Computed properties of Sc6Zn6Sn2Si (C2/m)

Sc6Zn6Sn2Si was derived from Sc2Zn2Sn (Cmmm) by replacing 33.3% of the Sn by Si in an ordered pattern.

The geometry is from r2SCAN (VASP, 450 eV cutoff) under symmetry constraints. Values from PBEsol (GPAW), the machine-learned potential PET-OMat-S and OFR2 (VASP) follow a separate relaxation.

Computing times, on virtual CPUs of a shared Intel Xeon server
Method | k-points | One run
r2SCAN (VASP) | 6×4×4 | not given
PBEsol (GPAW) | 6×4×4 | 20 min on 8 CPUs
OFR2 (VASP) | 6×4×4 | not given
SCAN (VASP) | 6×4×4 | not given
PET-OMat-S | n/a | under 1 s on 1 CPU
One run is the wall time to compute the 15-atom cell from scratch, at fixed geometry with those k-points, plus any analysis of its bands, orbitals and charges, which differs between methods.

Optical values are for the mean permittivity over polarisations, from direct transitions, broadened by 0.1 eV or more, and lack excitons, local fields and phonons. They have a k-mesh of their own (8×6×6), which can leave them a few per cent off. Free electrons have Gaussian fillings of 0.2 eV here, and an assumed damping of 0.1 eV. In tests on known metals, the reflectance of orange or red light was typically 5 points off, but up to 30 in coloured ones such as copper and gold. In tests on known crystals, the index and extinction at 193 nm were typically 0.1 off, and at times 0.6. OFR2 is an orbital-free form of r2SCAN, made for metals, which takes the density's Laplacian in place of the kinetic energy density. The density of states is a broadened average over interpolated bands, and can be 20% or more from the value at the Fermi level itself.

Property | r2SCAN | PBEsol | PET-OMat-S | OFR2
Formation energy (eV/atom) | −0.477 | −0.487 | −0.443 | −0.462
Volume per atom (Å³) | 18.49 | 17.87 | 18.80 | 18.08
Reflectance at 589 nm (%) | 50.1 | 50.6 | n/a | n/a
Refractive index at 589 nm | 3.11 | 3.06 | n/a | n/a
Extinction coefficient at 193 nm | 2.42 | 2.45 | n/a | n/a
Bulk modulus (GPa) | n/a | n/a | 78 | n/a
Density of states within 0.4 eV of E_F (states/eV per atom) | 0.65 | 0.70 | n/a | 0.68

It has no band gap in r2SCAN, and the states at the Fermi level are mainly Sc d.

At 0 K, PET-OMat-S finds it unstable, with imaginary vibration in a supercell of 30 atoms (down to 37i cm⁻¹). Its r2SCAN energy of mixing from Sc2Zn2Sn and Sc2Zn2Si in the Cmmm structure is +12 meV/atom.

data_Sc6Zn6Sn2Si
_symmetry_space_group_name_H-M 'C2/m'
_symmetry_Int_Tables_number 12
_cell_length_a 7.789
_cell_length_b 13.329
_cell_length_c 5.359
_cell_angle_alpha 90
_cell_angle_beta 94.32
_cell_angle_gamma 90
loop_
_atom_site_label
_atom_site_fract_x
_atom_site_fract_y
_atom_site_fract_z
Sc1 0.1735 0.121 0.3402
Sc2 0 0.3827 0
Zn1 0 0.3009 0.5
Zn2 0.345 0.2948 0.157
Si1 0 0.5 0.5
Sn1 0.1653 0 0.8333